Relaxed structures: BiSbTe3

The amount of P in BiSbTe3 was varied, by putting it in place of one Te atom (next to 3 Sb) in cells of 30 and 10 atoms. In each cell the atoms and the lattice relaxed.

P substituting for Te (next to 3 Sb) in BiSbTe3 (R-3m), 5.56% P, relaxed in PBE+D3(BJ) (VASP):
30
Lattice="-6.4382 -3.7148 -0.0113 6.4354 -3.71 0.0102 2.1788 1.2412 19.996" pbc="T T T"
Te 2.149 -3.717 0.049
Te -2.148 -3.714 0.071
Te 6.434 -3.706 0.056
Bi 2.123 -6.177 2.142
Bi 0.007 -2.47 2.123
Bi 4.288 -2.495 2.145
Te -0.047 -4.934 3.929
Te -2.155 -1.283 3.925
Te 2.16 -1.227 3.929
Te 2.168 -3.708 6.331
Te 6.456 -3.701 6.338
P -2.121 -3.704 6.499
Sb -4.083 -2.577 7.904
Sb -0.173 -2.579 7.915
Sb 4.312 -2.249 7.916
Te 0.041 -4.964 9.949
Te 4.306 -4.917 9.957
Te 2.136 -1.25 9.958
Sb -2.135 -3.715 11.787
Sb 2.156 -3.711 11.898
Sb 0.014 -0.003 11.896
Te -4.271 -2.488 13.58
Te -0.002 -2.484 13.602
Te 4.298 -2.462 13.595
Te 0.043 -4.942 16.179
Te -2.101 -1.231 16.177
Te 2.193 -1.228 16.17
Bi -2.112 -3.711 17.967
Bi 2.181 -3.705 17.97
Bi 0.039 0.003 17.967

P substituting for Te (next to 3 Sb) in BiSbTe3 (R-3m), 16.7% P, relaxed in PBE+D3(BJ) (VASP):
10
Lattice="4.1918 0 0 -2.0959 -3.6409 -0.0472 0 2.1761 -19.6013" pbc="T T T"
Te 2.096 -1.459 -19.463
Bi 0 -0.253 -17.309
Te 2.096 0.911 -15.431
P 2.096 -1.355 -13.453
Sb 0 -0.193 -12.177
Te 0 -2.514 -10.049
Sb 2.096 -1.314 -8.127
Te 0 -0.1 -6.305
Te 0 -2.387 -3.822
Bi 2.096 -1.213 -1.953
